Relaxed structures: VRh

In VRh, a fraction x of the Rh atoms was replaced by Ni. Every composition used one cell of 16 atoms with 8 of these sites, and the atoms and the lattice relaxed.

V4NiRh3 (Amm2), relaxed in r2SCAN (VASP):
{"group": "Amm2", "cell": {"a": 5.505, "b": 5.76, "c": 6.595}, "sites": [["Ni", "2a", 0, 0, 0.29], ["Rh", "2a", 0, 0, 0.7061], ["Rh", "2b", 0.5, 0, 0.2843], ["Rh", "2b", 0.5, 0, 0.7146], ["V", "8f", 0.2469, 0.2034, 0.0012]]}

V4NiRh3 (Amm2), relaxed in PBEsol (VASP):
{"group": "Amm2", "cell": {"a": 5.437, "b": 5.806, "c": 6.498}, "sites": [["Ni", "2a", 0, 0, 0.2914], ["Rh", "2a", 0, 0, 0.704], ["Rh", "2b", 0.5, 0, 0.2862], ["Rh", "2b", 0.5, 0, 0.7117], ["V", "8f", 0.2467, 0.2027, 0.0017]]}

V2NiRh (Cmcm), relaxed in PBEsol (VASP):
{"group": "Cmcm", "cell": {"a": 5.899, "b": 6.361, "c": 5.297}, "sites": [["Ni", "4c", 0, 0.292, 0.25], ["Rh", "4c", 0, 0.2981, 0.75], ["V", "8e", 0.2011, 0, 0]]}

V8Ni7Rh (Imm2), unstable to distortion according to a learned potential, relaxed in PBEsol (VASP):
{"group": "Imm2", "cell": {"a": 6.038, "b": 10.189, "c": 6.144}, "sites": [["Ni", "2a", 0, 0, 0.2993], ["Ni", "2a", 0, 0, 0.6982], ["Ni", "2b", 0, 0.5, 0.2914], ["Ni", "4d", 0, 0.2464, 0.6994], ["Ni", "4d", 0, 0.2494, 0.3002], ["Rh", "2b", 0, 0.5, 0.7046], ["V", "8e", 0.2013, 0.1254, 0.9975], ["V", "8e", 0.2067, 0.3737, 0.0043]]}

VNi (Cmmm), relaxed in r2SCAN (VASP):
{"group": "Cmmm", "cell": {"a": 5.967, "b": 6.376, "c": 2.474}, "sites": [["Ni", "4h", 0.204, 0.5, 0.5], ["V", "4i", 0, 0.2129, 0]]}
